Relaxed structures: LiLaAg2

A uniaxial stress strained LiLaAg2 along [110]. Positive strain is tensile. Indices refer to the conventional cell of the ordered crystal (P4/mmm). On the cubic axes of the simpler crystal in which Li and La aren't told apart, [110] is of the type <100>. The atoms and the rest of the lattice relaxed, so that the only stress is the imposed one.

LiLaAg2 (P4/mmm), -1.6% uniaxial strain along [110], relaxed in PBEsol (GPAW):
{"group": "Cmmm", "cell": {"a": 7.227, "b": 7.419, "c": 3.324}, "sites": [["Ag", "4e", 0.25, 0.25, 0], ["La", "2c", 0, 0.5, 0.5], ["Li", "2d", 0, 0, 0.5]]}

LiLaAg2 (P4/mmm), -0.8% uniaxial strain along [110], relaxed in PBEsol (GPAW):
{"group": "Cmmm", "cell": {"a": 7.286, "b": 7.383, "c": 3.317}, "sites": [["Ag", "4e", 0.25, 0.25, 0], ["La", "2c", 0, 0.5, 0.5], ["Li", "2d", 0, 0, 0.5]]}

LiLaAg2 (P4/mmm), +0.8% uniaxial strain along [110], relaxed in PBEsol (GPAW):
{"group": "Cmmm", "cell": {"a": 7.316, "b": 7.403, "c": 3.301}, "sites": [["Ag", "4e", 0.25, 0.25, 0], ["La", "2c", 0, 0.5, 0.5], ["Li", "2d", 0, 0, 0.5]]}

LiLaAg2 (P4/mmm), +1.6% uniaxial strain along [110], relaxed in PBEsol (GPAW):
{"group": "Cmmm", "cell": {"a": 7.284, "b": 7.462, "c": 3.292}, "sites": [["Ag", "4e", 0.25, 0.25, 0], ["La", "2c", 0, 0.5, 0.5], ["Li", "2d", 0, 0, 0.5]]}

LiLaAg2 (P4/mmm), +1.6% uniaxial strain along [110], other dimensions held, relaxed in PBEsol (GPAW):
{"group": "Cmmm", "cell": {"a": 7.344, "b": 7.462, "c": 3.313}, "sites": [["Ag", "4e", 0.25, 0.25, 0], ["La", "2c", 0, 0.5, 0.5], ["Li", "2d", 0, 0, 0.5]]}
